Relaxed structures: In2TeS

One point defect at a time was put into In2TeS: S-on-In antisite (next to 1 In, 1 S and 2 Te); In-on-Te antisite. The perfect cell has 32 atoms. Its lattice was held, and the atoms relaxed.

A neutral S-on-In antisite (next to 1 In, 1 S and 2 Te) in In2TeS (Pmn21), 32-atom cell, relaxed in PBEsol:
32
Lattice="-0.1707 0 9.3743 8.4724 0 -4.5344 0 11.1337 0" pbc="T T T"
In 3.153 9.793 -1.445
In 7.366 9.768 -1.406
Te 3.176 3.958 -1.233
Te 7.34 3.984 -1.15
S 3.155 7.297 -0.932
S 7.204 7.376 -0.623
In 3.171 1.271 -0.389
In 7.378 1.266 -0.361
In 0.98 6.787 0.423
In 5.047 6.969 0.808
S 1.034 1.678 1.058
S 5.243 1.736 1.141
Te 0.961 9.489 1.194
In 0.991 4.174 1.433
In 5.241 4.247 1.474
Te 5.112 9.713 1.748
S 3.318 10.044 3.327
Te 3.087 4.086 3.419
Te 7.313 3.973 3.457
S 3.016 6.943 3.599
In 7.459 9.648 3.65
S 7.202 7.086 3.678
In 3.224 1.347 4.033
In 7.27 1.279 4.263
In 0.955 6.832 5.197
In 5.057 6.775 5.161
S 1.066 1.641 5.59
S 5.15 1.669 5.753
Te 0.913 9.536 6.001
Te 5.125 9.467 6.04
In 0.993 4.139 6.075
In 5.123 4.163 6.214

A neutral In-on-Te antisite in In2TeS (Pmn21), 32-atom cell, relaxed in PBEsol:
32
Lattice="-0.1707 0 9.3743 8.4724 0 -4.5344 0 11.1337 0" pbc="T T T"
In 3.172 9.741 -1.414
In 7.411 9.742 -1.327
Te 3.168 3.932 -1.21
Te 7.464 3.945 -1.063
S 3.165 7.257 -1.021
S 7.446 7.243 -0.935
In 3.153 1.219 -0.391
In 7.329 1.215 -0.278
In 0.991 6.971 0.494
In 5.282 6.971 0.572
S 1.053 1.617 1.131
In 0.954 4.193 1.087
S 5.197 1.617 1.206
In 5.297 4.193 1.166
Te 1.081 9.651 1.315
Te 5.162 9.651 1.389
In 3.09 4.333 3.104
In 7.234 9.742 3.358
In 3.083 9.827 3.451
Te 7.172 3.945 3.62
S 3.078 6.997 3.739
S 7.185 7.243 3.749
In 3.068 1.569 4.289
In 7.278 1.215 4.41
In 0.939 6.792 5.253
In 5.161 6.792 5.33
S 0.872 1.62 5.867
S 5.205 1.62 5.946
Te 0.922 9.516 5.994
Te 5.151 9.516 6.071
In 0.846 4.127 6.226
In 5.218 4.127 6.306
